Trigonal Cs4PbCTe from first principles

Cs4PbCTe was derived from K4PbCSe (R3m; itself made from K4CdP2 by substitution) by replacing Se by Te, then replacing K by Cs.

Method
PBE: plane-wave DFT (GPAW), gave the structure
HSEsol: hybrid DFT (VASP), at the PBE geometry
PET-OMat-S+D3(BJ): machine-learned potential, relaxed for itself
r2SCAN: meta-GGA DFT (VASP), relaxed for itself

Computing times, on virtual CPUs of a shared server
Method | k-points | One run
PBE (GPAW) | 5×5×5 | 5.9 min on 8 CPUs
r2SCAN (VASP) | 5×5×5 | not given
HSEsol (VASP) | 3×3×3 | not given
PET-OMat-S+D3(BJ) | n/a | under 1 s on 1 CPU
One run is the wall time to compute the 7-atom cell from scratch, at fixed geometry with those k-points, plus any analysis of its bands, orbitals and charges, which differs between methods.

A machine-learned potential finds that this structure, once disturbed, distorts and gains at least 69 meV per atom. Spin-orbit coupling is left out of the properties listed below, though the crystal holds Pb and Te. The formation energy's elemental references include diamond-cubic C.

Structure
The crystal is trigonal (R3m). Its primitive cell in extended XYZ format, in Å:
7
Lattice="6.2012 0 0 -3.1006 -5.3704 0 0 3.5803 -12.2984" pbc="T T T"
C 0 -3.58 -2.735
Cs 0 0 -3.523
Cs 0 0 -11.47
Cs 3.101 -1.79 -1.691
Cs 3.101 -1.79 -8.533
Te 3.101 1.79 -10.274
Pb 0 -3.58 -4.818

Properties
Band gap (eV): PBE gives 1.08, HSEsol gives 1.79, r2SCAN gives 1.20
Formation energy (eV/atom): PBE gives 0.034, PET-OMat-S+D3(BJ) gives 0.069
Volume per atom (Å³): PBE gives 58.51, PET-OMat-S+D3(BJ) gives 52.88, r2SCAN gives 55.92

In PBE the gap is direct; the valence edge is mainly C p, Pb p and Te p; the conduction edge is mainly C p and Pb p.

Stability
At 0 K, PET-OMat-S+D3(BJ) finds it unstable, with imaginary vibration at the zone centre (down to 27i cm⁻¹). In PBE it is unstable against its elements.